Relaxed structures: MgZrN2

Hydrostatic pressure was applied to MgZrN2. The atoms and the lattice relaxed at each pressure.

MgZrN2 (R-3m), relaxed in WC (Quantum ESPRESSO):
{"group": "R-3m", "cell": {"a": 3.206, "c": 15.346}, "sites": [["Mg", "3a", 0, 0, 0], ["N", "6c", 0, 0, 0.2459], ["Zr", "3b", 0, 0, 0.5]]}

MgZrN2 (R-3m), relaxed in rSCAN (VASP):
{"group": "R-3m", "cell": {"a": 3.208, "c": 15.341}, "sites": [["Mg", "3a", 0, 0, 0], ["N", "6c", 0, 0, 0.2464], ["Zr", "3b", 0, 0, 0.5]]}

MgZrN2 (R-3m), relaxed in vdW-DF-C09 (SIESTA):
{"group": "R-3m", "cell": {"a": 3.211, "c": 15.395}, "sites": [["Mg", "3a", 0, 0, 0], ["N", "6c", 0, 0, 0.2461], ["Zr", "3b", 0, 0, 0.5]]}

MgZrN2 (R-3m), at 5 GPa, relaxed in r2SCAN (VASP):
{"group": "R-3m", "cell": {"a": 3.189, "c": 15.209}, "sites": [["Mg", "3a", 0, 0, 0], ["N", "6c", 0, 0, 0.247], ["Zr", "3b", 0, 0, 0.5]]}

MgZrN2 (R-3m), at 5 GPa, relaxed in PBEsol (VASP):
{"group": "R-3m", "cell": {"a": 3.176, "c": 15.146}, "sites": [["Mg", "3a", 0, 0, 0], ["N", "6c", 0, 0, 0.2468], ["Zr", "3b", 0, 0, 0.5]]}

MgZrN2 (R-3m), at 5 GPa, relaxed in rSCAN (VASP):
{"group": "R-3m", "cell": {"a": 3.185, "c": 15.184}, "sites": [["Mg", "3a", 0, 0, 0], ["N", "6c", 0, 0, 0.247], ["Zr", "3b", 0, 0, 0.5]]}

MgZrN2 (R-3m), at 5 GPa, relaxed in vdW-DF-C09 (SIESTA):
{"group": "R-3m", "cell": {"a": 3.186, "c": 15.224}, "sites": [["Mg", "3a", 0, 0, 0], ["N", "6c", 0, 0, 0.2468], ["Zr", "3b", 0, 0, 0.5]]}

MgZrN2 (R-3m), at 10 GPa, relaxed in r2SCAN (VASP):
{"group": "R-3m", "cell": {"a": 3.168, "c": 15.067}, "sites": [["Mg", "3a", 0, 0, 0], ["N", "6c", 0, 0, 0.2476], ["Zr", "3b", 0, 0, 0.5]]}

MgZrN2 (R-3m), at 10 GPa, relaxed in PBEsol (VASP):
{"group": "R-3m", "cell": {"a": 3.155, "c": 15.001}, "sites": [["Mg", "3a", 0, 0, 0], ["N", "6c", 0, 0, 0.2474], ["Zr", "3b", 0, 0, 0.5]]}

MgZrN2 (R-3m), at 10 GPa, relaxed in rSCAN (VASP):
{"group": "R-3m", "cell": {"a": 3.163, "c": 15.043}, "sites": [["Mg", "3a", 0, 0, 0], ["N", "6c", 0, 0, 0.2476], ["Zr", "3b", 0, 0, 0.5]]}

MgZrN2 (R-3m), at 10 GPa, relaxed in vdW-DF-C09 (SIESTA):
{"group": "R-3m", "cell": {"a": 3.165, "c": 15.079}, "sites": [["Mg", "3a", 0, 0, 0], ["N", "6c", 0, 0, 0.2473], ["Zr", "3b", 0, 0, 0.5]]}

MgZrN2 (R-3m), at 15 GPa, relaxed in r2SCAN (VASP):
{"group": "R-3m", "cell": {"a": 3.148, "c": 14.938}, "sites": [["Mg", "3a", 0, 0, 0], ["N", "6c", 0, 0, 0.2481], ["Zr", "3b", 0, 0, 0.5]]}

MgZrN2 (R-3m), at 15 GPa, relaxed in PBEsol (VASP):
{"group": "R-3m", "cell": {"a": 3.136, "c": 14.871}, "sites": [["Mg", "3a", 0, 0, 0], ["N", "6c", 0, 0, 0.2479], ["Zr", "3b", 0, 0, 0.5]]}

MgZrN2 (R-3m), at 15 GPa, relaxed in WC (Quantum ESPRESSO):
{"group": "R-3m", "cell": {"a": 3.141, "c": 14.9}, "sites": [["Mg", "3a", 0, 0, 0], ["N", "6c", 0, 0, 0.2478], ["Zr", "3b", 0, 0, 0.5]]}

MgZrN2 (R-3m), at 15 GPa, relaxed in rSCAN (VASP):
{"group": "R-3m", "cell": {"a": 3.144, "c": 14.915}, "sites": [["Mg", "3a", 0, 0, 0], ["N", "6c", 0, 0, 0.2481], ["Zr", "3b", 0, 0, 0.5]]}

MgZrN2 (R-3m), at 15 GPa, relaxed in vdW-DF-C09 (SIESTA):
{"group": "R-3m", "cell": {"a": 3.145, "c": 14.946}, "sites": [["Mg", "3a", 0, 0, 0], ["N", "6c", 0, 0, 0.2479], ["Zr", "3b", 0, 0, 0.5]]}
